BaMnRhP2 (I-4m2)

The starting structure is a calculated one from the Open Quantum Materials Database.

Method
The geometry is from r2SCAN (our DFT code, 500 eV cutoff) under symmetry constraints. Values from the hybrid HSE06 (our DFT code), PBEsol (our DFT code) and the machine-learned potential MACE-MPA-0 follow a separate relaxation.

Computing times, on virtual CPUs of a shared AMD EPYC server
Method | k-points | One run
r2SCAN (our DFT code) | 9×9×9 | 51 s on 1 CPU
r2SCAN (VASP) | 9×9×9 | not given
PBEsol (our DFT code) | 9×9×9 | 40 s on 1 CPU
MS-B86bl (VASP) | 9×9×9 | not given
r2SCAN+rVV10 (our DFT code) | 9×9×9 | 30 s on 1 CPU
HSE06 (our DFT code) | 7×7×7 | 55 s on 4 CPUs
MACE-MPA-0 | n/a | under 1 s on 1 CPU
PBEsol+DMFT (w2dynamics) | 10×10×10 | not given
One run is the wall time to compute the 5-atom cell from scratch, at fixed geometry with those k-points, plus any analysis of its bands, orbitals and charges, which differs between methods. DMFT's k-points and times are for primitive cells, which can have fewer atoms, and one run covers its bands and all the iterations of its loop.

The properties listed below are for a state with no moment on Mn. The formation energy's elemental references include antiferromagnetic fcc Mn and orthorhombic P. HSE06 tends to make a metal's bands too wide and its moments too large, so a GGA is often nearer to measurement. The density of states is a broadened average over interpolated bands, and can be 20% or more from the value at the Fermi level itself.

Structure
The crystal is tetragonal (I-4m2). Its primitive cell in POSCAR format:
BaMnRhP2
1.0
-3.938 0 0
0 3.938 0
1.969 -1.969 -6.1831
P Mn Rh Ba
2 1 1 1
Direct
0.6577 0.6577 0.3155
0.3423 0.3423 0.6845
0.25 0.75 0.5
0.75 0.25 0.5
0 0 0

Stability
At 0 K, r2SCAN finds no imaginary vibration at the zone centre.

Properties
Property | r2SCAN | HSE06 | PBEsol | MACE-MPA-0
Formation energy (eV/atom) | −0.936 | −0.647 | −0.965 | −0.889
Volume per atom (Å³) | 19.18 | 18.85 | 18.51 | 19.92
Bulk modulus (GPa) | n/a | 91 | 94 | 63
Density of states at E_F (states/eV per atom) | 0.51 | 0.33 | 0.51 | n/a
Shear modulus (GPa) | n/a | 57 | 55 | 37
Debye temperature from elasticity (K) | n/a | 373 | 365 | 304
Highest phonon at Γ (cm⁻¹) | 397 | 412 | 402 | 305

It has no band gap in r2SCAN. It has none in HSE06 either. Dynamical mean-field theory (PBEsol+DMFT in w2dynamics; U = 6 eV and J = 0.76 eV on Mn d; U = 4.5 eV and J = 0.67 eV on Rh d; a static U of 2 eV on P p) describes the paramagnet at 600 K. Such results depend on U and J, and some true Mott insulators stay metals. The paramagnet is a Fermi liquid. It has a mass enhancement of 1.5 and no large unscreened d moment.